Computed properties of TaTi3O8 (R-3)

TaTi3O8 was modelled from TaRu3O8 (R-3; itself made from RuO2 by substitution) by replacing Ru by Ir, then replacing Ir by Ti.

Structure relaxed by r2SCAN in a DFT program. Relaxed separately: the hybrid HSE06, PBEsol and the machine-learned potential MACE-MPA-0.

Computing times, on virtual CPUs of a shared AMD EPYC server
Method | k-points | One run
r2SCAN | 7×7×7 | 1.8 min on 1 CPU
PBEsol | 7×7×7 | 67 s on 1 CPU
r2SCAN (second run) | 7×7×7 | 84 s on 1 CPU
HSE06 | 7×7×7 | 64 s on 12 CPUs
MACE-MPA-0 | n/a | under 1 s on 1 CPU
PBEsol+DMFT (w2dynamics) | 8×8×8 | not given
One run is the wall time to compute the 12-atom cell from scratch, at fixed geometry with those k-points, plus any analysis of its bands, orbitals and charges, which differs between methods. DMFT's k-points and times are for primitive cells, which can have fewer atoms, and one run covers its bands and all the iterations of its loop.

A machine-learned potential finds that this structure, once disturbed, distorts and gains at least 180 meV per atom. r2SCAN tends to overstate a metal's moments. HSE06 tends to make a metal's bands too wide and its moments too large, so a GGA is often nearer to measurement. The density of states is a broadened average over interpolated bands, and can be 20% or more from the value at the Fermi level itself. The spins were started parallel, and another order may lie lower.

Trigonal, R-3 (No. 148, hexagonal axes), with a = 6.901 Å, c = 8.651 Å
O 6c (0, 0, 0.159), 18f (0.2861, 0.3951, 0.052)
Ti 9d (0, 1/2, 1/2)
Ta 3b (0, 0, 1/2)

At 0 K, PBEsol finds it unstable, with imaginary vibration at the zone centre (down to 167i cm⁻¹).

Property | r2SCAN | HSE06 | PBEsol | MACE-MPA-0
Formation energy (eV/atom) | −3.053 | −2.891 | −2.861 | n/a
Spin moment per atom (μB) | 0.08 | 0.08 | 0.05 | n/a
Volume per atom (Å³) | 9.91 | 9.83 | 9.80 | 10.07
Bulk modulus (GPa) | 261 | n/a | 256 | 234
Density of states within 0.4 eV of E_F (states/eV per atom) | 0.42 | 0.14 | 0.63 | n/a
Shear modulus (GPa) | 89 | n/a | 87 | 96
Debye temperature from elasticity (K) | 586 | n/a | 576 | 605
Highest phonon at Γ (cm⁻¹) | n/a | n/a | 695 | 682

It has no band gap in r2SCAN, and the states at the Fermi level are mainly Ti d. It has none in HSE06 either. Dynamical mean-field theory (PBEsol+DMFT in w2dynamics; U = 4.6 eV and J = 0.57 eV on Ti d; a static U of 8 eV on O p) describes the paramagnet at 600 K. Such results depend on U and J, and some true Mott insulators stay metals. The paramagnet is a Fermi liquid. It has a mass enhancement of 1.4 and no large unscreened d moment.